Crystal record: BaSr2Mn10O17 (R-3m)

The starting structure is that of Ba3Co10O17 (R-3m), with Co replaced by Mn, and the Ba on one of its sites replaced by Sr.

Method
VASP relaxed the atoms and the lattice in PBE+U, with PBE PAW potentials (O, Mn_pv, Sr_sv, Ba_sv_GW), a 520 eV cutoff, Gaussian smearing of 0.05 eV, U = 3.9 eV on Mn d and 5×5×5 k-points along the computed cell's own vectors. r2SCAN was run once at that geometry, with no U, from the same starting spins. The spins are collinear and spin–orbit coupling is left out, so no moment has an orbital part. An atom's moment is the part within a sphere round it, so the atoms' moments needn't add up to the cell's. In a test, such moments on V to Ni lay typically 0.2 to 0.4 μB from measured ordered moments. In a test, a search of spin orders like the one below ended with antiparallel spins for three in four known antiferromagnets, and with parallel ones for seven in eight ferromagnets.

Computing times, on virtual CPUs of a shared server
Method | k-points | Work | Runs | Total CPU time
PBE+U (VASP) | 5×5×5 | 1 cell of 30 atoms, relaxed | 6 | 21 h
r2SCAN (VASP) | 5×5×5 | 1 cell of 30 atoms, fixed geometry | 1 | 3.9 h
A total includes any relaxation, mostly from another method's geometry, and further runs for band edges, spin states, other properties or references, whose cells and meshes can differ.

A machine-learned potential finds that the relaxed structure, once disturbed, distorts and gains about 7 meV per atom or more. In a metal, r2SCAN tends to overstate moments. The PBE+U formation energy is against the pure elements, each relaxed by the same method but with no U on Mn. It includes the fitted corrections of Wang et al. (2021) that the Materials Project uses: −0.687 eV for each O and −1.668 eV for each Mn. In a test on known compounds, such values lay typically 0.05 eV per atom from measured enthalpies, and over 0.18 in one case of ten. It doesn't show whether the crystal is stable against other compounds.

Structure
The crystal is trigonal (R-3m). Its 30-atom cell in extended XYZ format, in Å:
30
Lattice="-5.9076 0 0 2.9538 -5.1162 0 2.9538 1.7054 12.9478" pbc="T T T"
O 1.373 -2.618 5.411
O 0 -3.411 7.665
O -1.373 -0.793 7.537
O 2.954 -3.53 7.537
O -1.373 -2.618 5.411
O -1.395 0.805 10.478
O 1.395 0.805 10.478
O 1.477 -2.558 0
O -1.477 -2.558 0
O -1.395 -4.216 2.47
O 1.395 -4.216 2.47
O -2.954 0.12 5.411
O 1.373 -0.793 7.537
O 0 -1.61 10.478
O -2.954 0 0
O 0 0 5.283
O 0 -1.8 2.47
Mn -1.477 0.853 6.474
Mn 0 0 9.082
Mn 0 -3.411 1.12
Mn 0 0 11.827
Mn 0 -3.411 3.866
Mn 1.477 0.853 6.474
Mn 0 -3.411 9.618
Mn 0 0 3.33
Mn 0 -1.705 6.474
Mn 2.954 -1.705 6.474
Sr -2.954 -1.705 2.014
Sr 2.954 -1.705 10.933
Ba 0 0 0

Spin moments in μB, in the same order of atoms:
PBE+U: −0.07 0.01 −0.07 −0.07 −0.07 −0.04 −0.04 −0.05 −0.05 −0.04 −0.04 −0.07 −0.07 −0.04 −0.05 0.01 −0.04 3.77 4.46 4.03 4.03 4.46 3.77 4.32 4.32 3.77 4.38 0.00 0.00 0.01
r2SCAN: 0.01 0.10 0.01 0.01 0.01 0.05 0.05 0.01 0.01 0.05 0.05 0.01 0.01 0.05 0.01 0.10 0.05 3.60 4.32 3.85 3.85 4.32 3.60 4.16 4.16 3.60 4.24 0.00 0.00 0.01

Results
Net spin moment of the 30-atom cell: PBE+U gives 42.00 μB, r2SCAN gives 42.00 μB
Formation energy: PBE+U gives −2.203 eV/atom
Volume: PBE+U gives 13.04 Å³ per atom

In PBE+U the state given has parallel spins, and no gap or one of under 0.1 eV. Its spins started with sizes of 5 μB on Mn. The crystal was first relaxed from a start with parallel spins, and two other patterns of signs were then tried at that geometry. The first state is the one given. The nearest other had antiparallel spins that don't cancel, with a net moment of 6.40 μB for this cell, and lay 6 meV per atom of Mn above it. So small a difference leaves the true order open. The relaxation kept the symmetry of the atoms and their starting spins. Any distortions of under 0.02 Å were then averaged out.